Relaxed structures: ZrNiAuAl

One point defect at a time was put into ZrNiAuAl: Au-on-Al antisite; Zr vacancy (8-fold site); Au vacancy. The perfect cell has 32 atoms. Its lattice was held, and the atoms relaxed.

A neutral Au-on-Al antisite in ZrNiAuAl (P-6m2), 32-atom cell, relaxed in r2SCAN:
{"group": "P3m1", "cell": {"a": 8.508, "c": 8.388}, "sites": [["Al", "1a", 0, 0, 0.7165], ["Al", "3d", 0.0002, 0.5001, 0.7112], ["Al", "3d", 0.5001, 0.0001, 0.2893], ["Au", "1a", 0, 0, 0.2949], ["Au", "1c", "2/3", "1/3", 0.1658], ["Au", "1c", "2/3", "1/3", 0.8311], ["Au", "3d", 0.1663, 0.3327, 0.829], ["Au", "3d", 0.1725, 0.345, 0.1651], ["Ni", "1b", "1/3", "2/3", 0.341], ["Ni", "1b", "1/3", "2/3", 0.6632], ["Ni", "3d", 0.3331, 0.1666, 0.6661], ["Ni", "3d", 0.346, 0.173, 0.3378], ["Zr", "1b", "1/3", "2/3", 0.996], ["Zr", "1c", "2/3", "1/3", 0.4988], ["Zr", "3d", 0.1646, 0.3292, 0.4967], ["Zr", "3d", 0.3312, 0.1656, 0.0024]]}

A neutral Au-on-Al antisite in ZrNiAuAl (P-6m2), 32-atom cell, relaxed in PBEsol:
{"group": "P3m1", "cell": {"a": 8.473, "c": 8.323}, "sites": [["Al", "1b", "1/3", "2/3", 0.7156], ["Al", "3d", 0.3334, 0.1667, 0.289], ["Al", "3d", 0.3336, 0.1668, 0.7116], ["Au", "1a", 0, 0, 0.1662], ["Au", "1a", 0, 0, 0.8319], ["Au", "1b", "1/3", "2/3", 0.2954], ["Au", "3d", 0.0007, 0.5003, 0.8291], ["Au", "3d", 0.5054, 0.0108, 0.1649], ["Ni", "1c", "2/3", "1/3", 0.3405], ["Ni", "1c", "2/3", "1/3", 0.6619], ["Ni", "3d", 0.1606, 0.3212, 0.3385], ["Ni", "3d", 0.1666, 0.3331, 0.6655], ["Zr", "1a", 0, 0, 0.4995], ["Zr", "1c", "2/3", "1/3", 0.9962], ["Zr", "3d", 0.0046, 0.5023, 0.4967], ["Zr", "3d", 0.1678, 0.3356, 0.0023]]}

A neutral Zr vacancy (8-fold site) in ZrNiAuAl (P-6m2), 32-atom cell, relaxed in r2SCAN:
{"group": "P-6m2", "cell": {"a": 8.508, "c": 8.388}, "sites": [["Al", "2i", "2/3", "1/3", 0.2832], ["Al", "6n", 0.1649, 0.3297, 0.2795], ["Au", "2h", "1/3", "2/3", 0.1697], ["Au", "6n", 0.3347, 0.1673, 0.1668], ["Ni", "2g", 0, 0, 0.3448], ["Ni", "6n", 0.0029, 0.5014, 0.337], ["Zr", "1d", "1/3", "2/3", 0.5], ["Zr", "3j", 0.0003, 0.5002, 0], ["Zr", "3k", 0.3307, 0.1654, 0.5]]}

A neutral Zr vacancy (8-fold site) in ZrNiAuAl (P-6m2), 32-atom cell, relaxed in PBEsol:
{"group": "P-6m2", "cell": {"a": 8.473, "c": 8.323}, "sites": [["Al", "2g", 0, 0, 0.2825], ["Al", "6n", 0.0037, 0.5018, 0.2793], ["Au", "2i", "2/3", "1/3", 0.1694], ["Au", "6n", 0.1662, 0.3325, 0.1665], ["Ni", "2h", "1/3", "2/3", 0.3455], ["Ni", "6n", 0.3362, 0.1681, 0.3379], ["Zr", "1f", "2/3", "1/3", 0.5], ["Zr", "3j", 0.3335, 0.1667, 0], ["Zr", "3k", 0.1677, 0.3354, 0.5]]}

A neutral Au vacancy in ZrNiAuAl (P-6m2), 32-atom cell, relaxed in r2SCAN:
{"group": "P3m1", "cell": {"a": 8.508, "c": 8.388}, "sites": [["Al", "1b", "1/3", "2/3", 0.2868], ["Al", "1b", "1/3", "2/3", 0.7152], ["Al", "3d", 0.3279, 0.1639, 0.2814], ["Al", "3d", 0.3321, 0.166, 0.7143], ["Au", "1a", 0, 0, 0.8284], ["Au", "3d", 0.0005, 0.5003, 0.1684], ["Au", "3d", 0.0043, 0.5022, 0.8339], ["Ni", "1c", "2/3", "1/3", 0.3362], ["Ni", "1c", "2/3", "1/3", 0.6695], ["Ni", "3d", 0.167, 0.334, 0.3356], ["Ni", "3d", 0.1675, 0.3349, 0.6645], ["Zr", "1a", 0, 0, 0.477], ["Zr", "1c", "2/3", "1/3", 0.0021], ["Zr", "3d", 0.1573, 0.3147, 0.0066], ["Zr", "3d", 0.5001, 0.0003, 0.5007]]}

A neutral Au vacancy in ZrNiAuAl (P-6m2), 32-atom cell, relaxed in PBEsol:
{"group": "P3m1", "cell": {"a": 8.473, "c": 8.323}, "sites": [["Al", "1b", "1/3", "2/3", 0.2868], ["Al", "1b", "1/3", "2/3", 0.7146], ["Al", "3d", 0.3259, 0.1629, 0.278], ["Al", "3d", 0.3329, 0.1664, 0.7161], ["Au", "1a", 0, 0, 0.8257], ["Au", "3d", 0.0013, 0.5007, 0.1684], ["Au", "3d", 0.0052, 0.5026, 0.8344], ["Ni", "1c", "2/3", "1/3", 0.3359], ["Ni", "1c", "2/3", "1/3", 0.6685], ["Ni", "3d", 0.1674, 0.3347, 0.6638], ["Ni", "3d", 0.1674, 0.3349, 0.3378], ["Zr", "1a", 0, 0, 0.4773], ["Zr", "1c", "2/3", "1/3", 0.0023], ["Zr", "3d", 0.1563, 0.3127, 0.0076], ["Zr", "3d", 0.5007, 0.0014, 0.5007]]}
